Crystal record: Mg5Se4Te (Imm2)

This crystal was modelled from Cd5Se4Te (Imm2; itself made from CdSe by substitution) by replacing Cd by Mg.

How was it computed?
We optimised the atoms and lattice with plane-wave PBEsol in VASP, keeping the symmetry. We then ran the hybrid HSE06 (VASP) and r2SCAN+D3(BJ) (GPAW) on the result. For comparison we relaxed it with the machine-learned potential PET-OMAD-S.

Computing times, on virtual CPUs of a shared server
Method | k-points | One run
PBEsol (VASP) | 6×6×6 | not given
r2SCAN+D3(BJ) (GPAW) | 6×6×6 | 25 min on 8 CPUs
HSE06 (VASP) | 3×3×3 | not given
PET-OMAD-S | n/a | under 1 s on 1 CPU
One run is the wall time to compute the 10-atom cell from scratch, at fixed geometry with those k-points, plus any analysis of its bands, orbitals and charges, which differs between methods.

Spin-orbit coupling is left out of the properties listed below, though the crystal holds Te.

Where are the atoms?
data_Mg5Se4Te
_symmetry_space_group_name_H-M 'Imm2'
_symmetry_Int_Tables_number 44
_cell_length_a 4.271
_cell_length_b 21.392
_cell_length_c 6.01
_cell_angle_alpha 90
_cell_angle_beta 90
_cell_angle_gamma 90
loop_
_atom_site_label
_atom_site_fract_x
_atom_site_fract_y
_atom_site_fract_z
Se1 0 0.3959 0.2509
Se2 0 0.2034 0.2496
Mg1 0 0.5 0.0349
Mg2 0 0.1077 0.9918
Mg3 0 0.3 0.9916
Te1 0 0 0.2473

What does the calculation predict?
Band gap (eV): PBEsol gives 1.84, HSE06 gives 2.86, r2SCAN+D3(BJ) gives 2.61
Formation energy (eV/atom): PBEsol gives −1.128, PET-OMAD-S gives −1.129
Volume per atom (Å³): PBEsol gives 27.45, PET-OMAD-S gives 27.44
Bulk modulus (GPa): PET-OMAD-S gives 43
Harmonic-mean electron mass (m_e): PBEsol gives 0.181
Harmonic-mean hole mass (m_e): PBEsol gives 0.56

In PBEsol the gap is direct; the valence edge is mainly Te p; the conduction edge is mainly Se s and Mg s. Local-orbital optB88-vdW in the program CP2K has no result, as it failed a test of convergence.

What is known of its stability?
At 0 K, PET-OMAD-S finds no imaginary vibration in a supercell of 80 atoms.